Relaxed structures: Zn6STe5

In Zn6STe5, one Zn atom in 12 (site 5 of 6) was replaced by Al, Cu or Hg. All runs used one cell of 24 atoms, in which the atoms and the lattice relaxed.

Zn6STe5 (Pm), relaxed in LDA (CP2K):
{"group": "Pm", "cell": {"a": 7.237, "b": 4.184, "c": 10.216, "beta": 90.14}, "sites": [["S", "1b", 0.1681, 0.5, 0.0852], ["Te", "1a", 0.006, 0, 0.7613], ["Te", "1a", 0.3271, 0, 0.4061], ["Te", "1a", 0.6661, 0, 0.084], ["Te", "1b", 0.4935, 0.5, 0.7481], ["Te", "1b", 0.8377, 0.5, 0.4153], ["Zn", "1a", 0.0018, 0, 0.5079], ["Zn", "1a", 0.311, 0, 0.1518], ["Zn", "1a", 0.6657, 0, 0.8315], ["Zn", "1b", 0.1673, 0.5, 0.8577], ["Zn", "1b", 0.4971, 0.5, 0.4927], ["Zn", "1b", 0.8587, 0.5, 0.1585]]}

Al substituting for Zn (site 5 of 6) in Zn6STe5 (Pm), 1 in 12, relaxed in r2SCAN (our DFT code):
24
Lattice="-7.3494 4.3032 -0.0055 7.3494 4.3032 0.0055 -0.0078 -4.3032 -10.3811" pbc="T T T"
S -1.243 -2.142 -9.519
Te -4.896 0 -9.47
Te 2.452 0 -9.452
S -1.243 2.142 -9.519
Zn -2.214 0 -8.884
Zn 5.157 0 -8.905
Zn 1.025 -2.157 -8.804
Zn 1.025 2.157 -8.804
Te -2.436 0 -6.188
Te -2.452 4.303 -6.171
Te 1.186 2.125 -6.07
Te -6.164 2.178 -6.075
Zn -3.635 2.118 -5.212
Zn 3.714 2.185 -5.207
Zn -0.074 0 -5.089
Al -0.017 4.303 -5.15
Te 3.692 2.147 -2.568
Te -3.658 2.156 -2.574
Te -0.047 0 -2.474
Te -0.048 4.303 -2.49
Zn -4.901 4.303 -1.694
Zn 2.476 4.303 -1.685
Zn -1.249 2.128 -1.482
Zn -1.249 6.479 -1.482

Al substituting for Zn (site 5 of 6) in Zn6STe5 (Pm), 1 in 12, relaxed in PBEsol (our DFT code):
24
Lattice="-7.3129 4.2487 -0.0093 7.3129 4.2487 0.0093 -0.0131 -4.2487 -10.3362" pbc="T T T"
S -1.243 -2.119 -9.472
S -1.243 2.119 -9.472
Te -4.878 0 -9.435
Te 2.433 0 -9.424
Zn 5.083 0 -8.852
Zn 1.01 -2.124 -8.758
Zn -2.234 0 -8.833
Zn 1.01 2.124 -8.758
Te -2.418 0 -6.166
Te -2.444 4.249 -6.166
Te 1.194 2.093 -6.058
Te -6.119 2.156 -6.067
Zn -3.619 2.098 -5.192
Zn 3.694 2.151 -5.183
Zn -0.072 0 -5.065
Al -0.024 4.249 -5.115
Te -3.628 2.13 -2.572
Te 3.685 2.119 -2.563
Te -0.042 0 -2.465
Te -0.044 4.249 -2.458
Zn -4.876 4.249 -1.694
Zn 2.464 4.249 -1.687
Zn -1.243 2.102 -1.468
Zn -1.243 6.395 -1.468

Al substituting for Zn (site 5 of 6) in Zn6STe5 (Pm), 1 in 12, relaxed in LDA (CP2K):
24
Lattice="-7.2548 4.2212 -0.0109 7.2548 4.2212 0.0109 -0.0154 -4.2212 -10.2557" pbc="T T T"
S -1.238 -2.106 -9.395
Te -4.839 0 -9.361
S -1.238 2.106 -9.395
Te 2.414 0 -9.348
Zn -2.21 0 -8.77
Zn 5.05 0 -8.787
Zn 0.998 -2.111 -8.691
Zn 0.998 2.111 -8.691
Te -2.401 0 -6.123
Te -2.425 4.221 -6.122
Te -6.077 2.142 -6.021
Te 1.178 2.08 -6.01
Zn -3.594 2.084 -5.159
Zn 3.661 2.137 -5.148
Al -0.027 4.221 -5.07
Zn -0.074 0 -5.022
Te -3.599 2.116 -2.555
Te 3.656 2.105 -2.544
Te -0.043 0 -2.441
Te -0.045 4.221 -2.432
Zn -4.835 4.221 -1.682
Zn 2.447 4.221 -1.673
Zn -1.234 2.089 -1.453
Zn -1.234 6.354 -1.453

Cu substituting for Zn (site 5 of 6) in Zn6STe5 (Pm), 1 in 12, relaxed in r2SCAN (our DFT code):
24
Lattice="-7.2826 4.2137 -0.0005 7.2826 4.2137 0.0005 -0.0007 -4.2137 -10.4032" pbc="T T T"
S -1.22 -2.106 -9.522
Te -4.855 0 -9.542
Te 2.432 0 -9.542
S -1.22 2.106 -9.522
Zn -2.268 0 -8.819
Zn 5.012 0 -8.795
Zn 1.037 -2.101 -8.723
Zn 1.037 2.101 -8.723
Te -2.388 0 -6.18
Te -2.321 4.214 -6.165
Te -6.128 2.061 -6.076
Te 1.155 2.152 -6.076
Zn -3.627 2.127 -5.274
Zn 3.656 2.087 -5.273
Zn 0.005 0 -5.129
Cu -0.002 4.214 -5.11
Te -3.597 2.104 -2.63
Te 3.685 2.11 -2.63
Te -0.059 4.214 -2.568
Te -0.056 0 -2.504
Zn -4.855 4.214 -1.748
Zn 2.404 4.214 -1.746
Zn -1.201 2.133 -1.473
Zn -1.201 6.294 -1.473

Cu substituting for Zn (site 5 of 6) in Zn6STe5 (Pm), 1 in 12, relaxed in PBEsol (our DFT code):
24
Lattice="-7.2251 4.1798 -0.0004 7.2251 4.1798 0.0004 -0.0005 -4.1798 -10.3225" pbc="T T T"
Te -4.816 0 -9.466
Te 2.413 0 -9.464
S -1.213 -2.089 -9.444
S -1.213 2.089 -9.444
Zn -2.247 0 -8.752
Zn 1.026 -2.084 -8.654
Zn 4.974 0 -8.727
Zn 1.026 2.084 -8.654
Te -2.368 0 -6.133
Te -2.294 4.18 -6.115
Te -6.084 2.037 -6.027
Te 1.141 2.143 -6.026
Zn -3.6 2.113 -5.239
Zn 3.625 2.067 -5.238
Zn 0.01 0 -5.091
Cu -0.002 4.18 -5.068
Te -3.565 2.085 -2.615
Te 3.66 2.095 -2.614
Te -0.061 4.18 -2.557
Te -0.057 0 -2.485
Zn -4.814 4.18 -1.736
Zn 2.383 4.18 -1.731
Zn -1.191 2.117 -1.457
Zn -1.191 6.243 -1.457

Cu substituting for Zn (site 5 of 6) in Zn6STe5 (Pm), 1 in 12, relaxed in LDA (CP2K):
24
Lattice="-7.1811 4.1535 -0.0001 7.1811 4.1535 0.0001 -0.0001 -4.1535 -10.2487" pbc="T T T"
S -1.206 -2.077 -9.375
Te -4.786 0 -9.396
Te 2.4 0 -9.398
S -1.206 2.077 -9.375
Zn -2.23 0 -8.692
Zn 4.946 0 -8.67
Zn 1.018 -2.07 -8.596
Zn 1.018 2.07 -8.596
Te -2.353 0 -6.091
Te -2.284 4.153 -6.077
Te -6.044 2.029 -5.986
Te 1.137 2.124 -5.986
Zn -3.577 2.099 -5.204
Zn 3.604 2.054 -5.204
Zn 0.008 0 -5.052
Cu -0.001 4.153 -5.028
Te -3.543 2.073 -2.596
Te 3.638 2.08 -2.596
Te -0.057 0 -2.463
Te -0.06 4.153 -2.526
Zn -4.785 4.153 -1.722
Zn 2.372 4.153 -1.72
Zn -1.186 2.102 -1.443
Zn -1.186 6.205 -1.443

Hg substituting for Zn (site 5 of 6) in Zn6STe5 (Pm), 1 in 12, relaxed in r2SCAN (our DFT code):
24
Lattice="-7.3797 4.2724 -0.0145 7.3797 4.2724 0.0145 -0.0204 -4.2724 -10.4529" pbc="T T T"
S -1.261 -2.149 -9.556
Te -4.937 0 -9.608
Te 2.466 0 -9.598
S -1.261 2.149 -9.556
Zn -2.328 0 -8.855
Zn 1.037 -2.127 -8.832
Zn 5.063 0 -8.847
Zn 1.037 2.127 -8.832
Te -2.432 0 -6.209
Te 1.231 2.054 -6.174
Te -6.148 2.218 -6.189
Te -2.519 4.272 -6.249
Zn -3.681 2.132 -5.315
Zn 3.699 2.14 -5.301
Zn -0.027 0 -5.161
Hg -0.014 4.272 -5.052
Te -3.651 2.141 -2.655
Te 3.729 2.131 -2.641
Te -0.049 0 -2.516
Te -0.044 4.272 -2.301
Zn -4.921 4.272 -1.779
Zn 2.504 4.272 -1.753
Zn -1.26 2.101 -1.469
Zn -1.26 6.444 -1.469

Hg substituting for Zn (site 5 of 6) in Zn6STe5 (Pm), 1 in 12, relaxed in PBEsol (our DFT code):
24
Lattice="-7.3257 4.2391 -0.013 7.3257 4.2391 0.013 -0.0183 -4.2391 -10.3678" pbc="T T T"
S -1.254 -2.131 -9.475
Te -4.899 0 -9.523
Te 2.449 0 -9.517
S -1.254 2.131 -9.475
Zn 1.027 -2.11 -8.763
Zn -2.306 0 -8.788
Zn 5.029 0 -8.779
Zn 1.027 2.11 -8.763
Te -2.411 0 -6.159
Te -2.5 4.239 -6.197
Te 1.224 2.036 -6.126
Te -6.102 2.203 -6.139
Zn -3.652 2.113 -5.271
Zn 3.674 2.126 -5.258
Zn -0.027 0 -5.112
Hg -0.012 4.239 -5.02
Te -3.621 2.126 -2.634
Te 3.705 2.113 -2.621
Te -0.049 0 -2.491
Te -0.043 4.239 -2.286
Zn -4.884 4.239 -1.762
Zn 2.488 4.239 -1.741
Zn -1.251 2.086 -1.455
Zn -1.251 6.392 -1.455

Hg substituting for Zn (site 5 of 6) in Zn6STe5 (Pm), 1 in 12, relaxed in LDA (CP2K):
24
Lattice="-7.2734 4.2096 -0.0135 7.2734 4.2096 0.0135 -0.019 -4.2096 -10.295" pbc="T T T"
Te -4.863 0 -9.457
S -1.246 -2.116 -9.407
Te 2.434 0 -9.45
S -1.246 2.116 -9.407
Zn 1.018 -2.096 -8.704
Zn -2.285 0 -8.73
Zn 4.997 0 -8.72
Zn 1.018 2.096 -8.704
Te -2.484 4.21 -6.158
Te -2.393 0 -6.12
Te 1.216 2.019 -6.084
Te -6.058 2.191 -6.098
Zn -3.624 2.098 -5.236
Zn 3.649 2.112 -5.222
Zn -0.029 0 -5.074
Hg -0.012 4.21 -4.981
Te -3.596 2.111 -2.617
Te 3.677 2.099 -2.603
Te -0.05 0 -2.471
Te -0.046 4.21 -2.259
Zn -4.849 4.21 -1.751
Zn 2.469 4.21 -1.729
Zn -1.245 2.07 -1.442
Zn -1.245 6.35 -1.442
